Relaxed structures: TeAs2

In TeAs2 at 1 GPa, every As atom was replaced by P, Sb or Bi. Each began in the structure of TeAs2, and the atoms and the lattice relaxed at 1 GPa within its symmetry.

TeP2 (P-3m1), at 1 GPa, relaxed in r2SCAN+D3(BJ) (VASP):
{"group": "P-3m1", "cell": {"a": 3.67, "c": 15.808}, "sites": [["P", "2c", 0, 0, 0.3768], ["P", "2d", "1/3", "2/3", 0.1168], ["P", "2d", "1/3", "2/3", 0.444], ["Te", "1a", 0, 0, 0], ["Te", "2d", "1/3", "2/3", 0.7815]]}

TeP2 (P-3m1), at 1 GPa, relaxed in rev-vdW-DF2 (VASP):
{"group": "P-3m1", "cell": {"a": 3.721, "c": 15.582}, "sites": [["P", "2c", 0, 0, 0.3746], ["P", "2d", "1/3", "2/3", 0.12], ["P", "2d", "1/3", "2/3", 0.4437], ["Te", "1a", 0, 0, 0], ["Te", "2d", "1/3", "2/3", 0.7756]]}

TeSb2 (P-3m1), at 1 GPa, relaxed in r2SCAN+D3(BJ) (VASP):
{"group": "P-3m1", "cell": {"a": 4.29, "c": 17.395}, "sites": [["Sb", "2c", 0, 0, 0.3477], ["Sb", "2d", "1/3", "2/3", 0.1116], ["Sb", "2d", "1/3", "2/3", 0.4355], ["Te", "1a", 0, 0, 0], ["Te", "2d", "1/3", "2/3", 0.7912]]}

TeSb2 (P-3m1), at 1 GPa, relaxed in rev-vdW-DF2 (VASP):
{"group": "P-3m1", "cell": {"a": 4.324, "c": 17.352}, "sites": [["Sb", "2c", 0, 0, 0.3462], ["Sb", "2d", "1/3", "2/3", 0.1124], ["Sb", "2d", "1/3", "2/3", 0.4357], ["Te", "1a", 0, 0, 0], ["Te", "2d", "1/3", "2/3", 0.7891]]}

TeBi2 (P-3m1), at 1 GPa, relaxed in r2SCAN+D3(BJ) (VASP):
{"group": "P-3m1", "cell": {"a": 4.44, "c": 17.954}, "sites": [["Bi", "2c", 0, 0, 0.3407], ["Bi", "2d", "1/3", "2/3", 0.11], ["Bi", "2d", "1/3", "2/3", 0.432], ["Te", "1a", 0, 0, 0], ["Te", "2d", "1/3", "2/3", 0.796]]}

TeBi2 (P-3m1), at 1 GPa, relaxed in rev-vdW-DF2 (VASP):
{"group": "P-3m1", "cell": {"a": 4.473, "c": 17.795}, "sites": [["Bi", "2c", 0, 0, 0.3398], ["Bi", "2d", "1/3", "2/3", 0.1109], ["Bi", "2d", "1/3", "2/3", 0.4333], ["Te", "1a", 0, 0, 0], ["Te", "2d", "1/3", "2/3", 0.7931]]}
